Relaxed structures: Ba2FeNbO6

The amount of La in Ba2FeNbO6 was varied, by putting it in place of one Ba atom in cells of 40 and 20 atoms. In each cell the atoms and the lattice relaxed.

La substituting for Ba in Ba2FeNbO6 (P4/mmm), 12.5% La, spin-polarized, not the ground state, relaxed in PBEsol (Quantum ESPRESSO):
{"group": "I4mm", "cell": {"a": 7.976, "c": 16.497}, "sites": [["Ba", "2a", 0, 0, 0.1509], ["Ba", "2a", 0, 0, 0.4166], ["Ba", "2a", 0, 0, 0.9217], ["Ba", "4b", 0, 0.5, 0.152], ["Ba", "4b", 0, 0.5, 0.4224], ["Fe", "8c", 0.2492, 0.2492, 0.0368], ["La", "2a", 0, 0, 0.6355], ["Nb", "8c", 0.2486, 0.2486, 0.7861], ["O", "8c", 0.2375, 0.2375, 0.6667], ["O", "8c", 0.2475, 0.2475, 0.4048], ["O", "8d", 0, 0.2409, 0.5392], ["O", "8d", 0, 0.2495, 0.7885], ["O", "8d", 0, 0.2499, 0.2824], ["O", "8d", 0, 0.2512, 0.0371]]}

La substituting for Ba in Ba2FeNbO6 (P4/mmm), 25% La, spin-polarized, not the ground state, relaxed in PBEsol (Quantum ESPRESSO):
{"group": "P4mm", "cell": {"a": 5.644, "c": 8.202}, "sites": [["Ba", "1a", 0, 0, 0.2746], ["Ba", "1a", 0, 0, 0.7356], ["Ba", "1b", 0.5, 0.5, 0.2603], ["Fe", "2c", 0, 0.5, 0.5036], ["La", "1b", 0.5, 0.5, 0.6995], ["Nb", "2c", 0, 0.5, 0.9993], ["O", "2c", 0, 0.5, 0.2387], ["O", "2c", 0, 0.5, 0.7597], ["O", "4d", 0.2513, 0.2513, 0.9967], ["O", "4d", 0.2585, 0.2585, 0.5102]]}
